Relaxed structures: Sc2Mn2O7

In Sc2Mn2O7, one Sc atom in 8 was replaced by Ti, Y or Cd. All runs used one cell of 44 atoms, in which the atoms and the lattice relaxed.

Sc2Mn2O7 (Fd-3m), spin-polarized, relaxed in r2SCAN:
{"group": "Fd-3m", "origin": 2, "cell": {"a": 9.576}, "sites": [["Mn", "16d", 0, 0, 0.5], ["O", "8a", 0.125, 0.125, 0.125], ["O", "48f", 0.0845, 0.375, 0.875], ["Sc", "16c", 0, 0, 0]]}

Sc2Mn2O7 (Fd-3m), spin-polarized, relaxed in PBEsol:
{"group": "Fd-3m", "origin": 2, "cell": {"a": 9.536}, "sites": [["Mn", "16d", 0, 0, 0.5], ["O", "8a", 0.125, 0.125, 0.125], ["O", "48f", 0.0851, 0.375, 0.875], ["Sc", "16c", 0, 0, 0]]}

Sc2Mn2O7 (Fd-3m), spin-polarized, relaxed in r2SCAN+rVV10:
{"group": "Fd-3m", "origin": 2, "cell": {"a": 9.555}, "sites": [["Mn", "16d", 0, 0, 0.5], ["O", "8a", 0.125, 0.125, 0.125], ["O", "48f", 0.0846, 0.375, 0.875], ["Sc", "16c", 0, 0, 0]]}

Ti substituting for Sc in Sc2Mn2O7 (Fd-3m), 1 in 8, spin-polarized, relaxed in r2SCAN:
44
Lattice="4.7851 -0.0141 4.7922 4.8063 0.0291 -4.8134 0.0151 9.6021 -0.0432" pbc="T T T"
O 4.81 6.866 -4.807
O 4.829 0.141 -4.731
Sc 3.665 8.471 -3.502
O 4.882 4.732 -2.855
O 4.492 2.282 -2.541
O 2.469 4.442 -2.469
O 5.187 7.135 -2.387
O 2.407 7.234 -2.407
O 7.154 9.171 -2.395
O 4.682 9.443 -1.919
Sc 8.194 1.038 -1.256
Sc 5.951 3.551 -1.31
Mn 3.615 1.183 -1.24
Sc 3.601 6.057 -1.157
Mn 5.974 8.34 -1.191
O 2.392 2.427 -0.482
O 7.18 7.153 -0.409
O 4.811 2.027 -0.078
O 2.054 4.849 -0.07
O 4.845 4.788 -0.06
O 7.641 4.774 -0.075
O 0.12 2.801 -0.045
O 4.792 7.562 0.03
O 6.805 9.557 -0.026
O 2.691 0.143 0.083
O 7.236 2.361 0.267
O 2.38 7.246 0.361
Ti 1.267 1.464 0.816
Mn 8.434 3.567 1.122
Sc 6.135 5.97 1.089
Mn 5.988 1.222 1.164
Mn 1.218 5.981 1.174
Mn 3.563 8.434 1.202
Sc 3.709 3.665 1.251
O 4.733 0.07 2.039
O 2.356 2.31 2.212
O 5.216 2.506 2.283
O 2.45 5.161 2.345
O 7.157 0.396 2.391
O 4.375 7.285 2.441
O 4.849 4.873 2.716
Mn 6.033 3.674 3.489
Mn 3.61 6.01 3.573
Sc 5.921 8.359 3.569

Y substituting for Sc in Sc2Mn2O7 (Fd-3m), 1 in 8, spin-polarized, relaxed in r2SCAN:
{"group": "P2/m", "cell": {"a": 6.804, "b": 6.799, "c": 9.617, "beta": 90.05}, "sites": [["Mn", "1a", 0, 0, 0], ["Mn", "1d", 0.5, 0, 0], ["Mn", "1f", 0, 0.5, 0.5], ["Mn", "1h", 0.5, 0.5, 0.5], ["Mn", "4o", 0.25, 0.2513, 0.7512], ["O", "2m", 0.2503, 0, 0.0822], ["O", "2m", 0.2564, 0, 0.6688], ["O", "2m", 0.2638, 0, 0.3671], ["O", "2n", 0.2506, 0.5, 0.4158], ["O", "2n", 0.2508, 0.5, 0.1236], ["O", "2n", 0.2509, 0.5, 0.8361], ["O", "4o", 0.0406, 0.2957, 0.6281], ["O", "4o", 0.0407, 0.2092, 0.8754], ["O", "4o", 0.4573, 0.2929, 0.6253], ["O", "4o", 0.4605, 0.21, 0.8753], ["Sc", "1b", 0, 0.5, 0], ["Sc", "1e", 0.5, 0.5, 0], ["Sc", "1g", 0.5, 0, 0.5], ["Sc", "4o", 0.2566, 0.2507, 0.2472], ["Y", "1c", 0, 0, 0.5]]}

Y substituting for Sc in Sc2Mn2O7 (Fd-3m), 1 in 8, spin-polarized, relaxed in PBEsol:
{"group": "P2/m", "cell": {"a": 6.775, "b": 6.769, "c": 9.575, "beta": 90.05}, "sites": [["Mn", "1a", 0, 0, 0], ["Mn", "1d", 0.5, 0, 0], ["Mn", "1f", 0, 0.5, 0.5], ["Mn", "1h", 0.5, 0.5, 0.5], ["Mn", "4o", 0.2499, 0.2513, 0.7512], ["O", "2m", 0.2503, 0, 0.0828], ["O", "2m", 0.2566, 0, 0.6681], ["O", "2m", 0.2635, 0, 0.3672], ["O", "2n", 0.2506, 0.5, 0.4152], ["O", "2n", 0.2508, 0.5, 0.1236], ["O", "2n", 0.2508, 0.5, 0.8366], ["O", "4o", 0.0399, 0.2952, 0.6282], ["O", "4o", 0.0401, 0.2098, 0.8754], ["O", "4o", 0.4578, 0.2923, 0.6253], ["O", "4o", 0.461, 0.2106, 0.8753], ["Sc", "1b", 0, 0.5, 0], ["Sc", "1e", 0.5, 0.5, 0], ["Sc", "1g", 0.5, 0, 0.5], ["Sc", "4o", 0.2568, 0.2507, 0.2471], ["Y", "1c", 0, 0, 0.5]]}

Y substituting for Sc in Sc2Mn2O7 (Fd-3m), 1 in 8, spin-polarized, relaxed in r2SCAN+rVV10:
{"group": "P2/m", "cell": {"a": 6.787, "b": 6.783, "c": 9.594, "beta": 90.04}, "sites": [["Mn", "1a", 0, 0, 0], ["Mn", "1d", 0.5, 0, 0], ["Mn", "1f", 0, 0.5, 0.5], ["Mn", "1h", 0.5, 0.5, 0.5], ["Mn", "4o", 0.2501, 0.2513, 0.7512], ["O", "2m", 0.2503, 0, 0.0823], ["O", "2m", 0.2565, 0, 0.6688], ["O", "2m", 0.2637, 0, 0.3671], ["O", "2n", 0.2506, 0.5, 0.4156], ["O", "2n", 0.2507, 0.5, 0.1237], ["O", "2n", 0.2508, 0.5, 0.8362], ["O", "4o", 0.0404, 0.2957, 0.6282], ["O", "4o", 0.0405, 0.2093, 0.8754], ["O", "4o", 0.4573, 0.2927, 0.6252], ["O", "4o", 0.4605, 0.2102, 0.8754], ["Sc", "1b", 0, 0.5, 0], ["Sc", "1e", 0.5, 0.5, 0], ["Sc", "1g", 0.5, 0, 0.5], ["Sc", "4o", 0.256, 0.2508, 0.2472], ["Y", "1c", 0, 0, 0.5]]}

Cd substituting for Sc in Sc2Mn2O7 (Fd-3m), 1 in 8, spin-polarized, relaxed in r2SCAN:
{"group": "P2/m", "cell": {"a": 6.777, "b": 6.811, "c": 9.605, "beta": 90.33}, "sites": [["Cd", "1a", 0, 0, 0], ["Mn", "1b", 0, 0.5, 0], ["Mn", "1c", 0, 0, 0.5], ["Mn", "1e", 0.5, 0.5, 0], ["Mn", "1g", 0.5, 0, 0.5], ["Mn", "4o", 0.2523, 0.2507, 0.7487], ["O", "2m", 0.2495, 0, 0.4168], ["O", "2m", 0.2593, 0, 0.1304], ["O", "2m", 0.2649, 0, 0.8251], ["O", "2n", 0.2492, 0.5, 0.3751], ["O", "2n", 0.2502, 0.5, 0.0841], ["O", "2n", 0.2531, 0.5, 0.6635], ["O", "4o", 0.0413, 0.2092, 0.6246], ["O", "4o", 0.0446, 0.3028, 0.8697], ["O", "4o", 0.4595, 0.2927, 0.8748], ["O", "4o", 0.4609, 0.2102, 0.6242], ["Sc", "1d", 0.5, 0, 0], ["Sc", "1f", 0, 0.5, 0.5], ["Sc", "1h", 0.5, 0.5, 0.5], ["Sc", "4o", 0.2503, 0.2504, 0.2505]]}

Cd substituting for Sc in Sc2Mn2O7 (Fd-3m), 1 in 8, spin-polarized, relaxed in PBEsol:
{"group": "P2/m", "cell": {"a": 6.744, "b": 6.782, "c": 9.564, "beta": 90.39}, "sites": [["Cd", "1a", 0, 0, 0], ["Mn", "1b", 0, 0.5, 0], ["Mn", "1c", 0, 0, 0.5], ["Mn", "1e", 0.5, 0.5, 0], ["Mn", "1g", 0.5, 0, 0.5], ["Mn", "4o", 0.2525, 0.2507, 0.7486], ["O", "2m", 0.2493, 0, 0.4165], ["O", "2m", 0.2591, 0, 0.1303], ["O", "2m", 0.2656, 0, 0.8239], ["O", "2n", 0.249, 0.5, 0.375], ["O", "2n", 0.2503, 0.5, 0.0845], ["O", "2n", 0.2531, 0.5, 0.6637], ["O", "4o", 0.0407, 0.2098, 0.6244], ["O", "4o", 0.0448, 0.3038, 0.869], ["O", "4o", 0.46, 0.2921, 0.8749], ["O", "4o", 0.4611, 0.2104, 0.624], ["Sc", "1d", 0.5, 0, 0], ["Sc", "1f", 0, 0.5, 0.5], ["Sc", "1h", 0.5, 0.5, 0.5], ["Sc", "4o", 0.2473, 0.2509, 0.2497]]}

Cd substituting for Sc in Sc2Mn2O7 (Fd-3m), 1 in 8, spin-polarized, relaxed in r2SCAN+rVV10:
{"group": "P2/m", "cell": {"a": 6.76, "b": 6.795, "c": 9.581, "beta": 90.33}, "sites": [["Cd", "1a", 0, 0, 0], ["Mn", "1b", 0, 0.5, 0], ["Mn", "1c", 0, 0, 0.5], ["Mn", "1e", 0.5, 0.5, 0], ["Mn", "1g", 0.5, 0, 0.5], ["Mn", "4o", 0.2523, 0.2507, 0.7487], ["O", "2m", 0.2495, 0, 0.4166], ["O", "2m", 0.2589, 0, 0.1303], ["O", "2m", 0.2648, 0, 0.8253], ["O", "2n", 0.2492, 0.5, 0.3751], ["O", "2n", 0.2502, 0.5, 0.0842], ["O", "2n", 0.2531, 0.5, 0.6634], ["O", "4o", 0.0412, 0.2093, 0.6246], ["O", "4o", 0.0445, 0.3026, 0.8697], ["O", "4o", 0.4596, 0.2925, 0.8748], ["O", "4o", 0.461, 0.2103, 0.6242], ["Sc", "1d", 0.5, 0, 0], ["Sc", "1f", 0, 0.5, 0.5], ["Sc", "1h", 0.5, 0.5, 0.5], ["Sc", "4o", 0.2501, 0.2505, 0.2505]]}
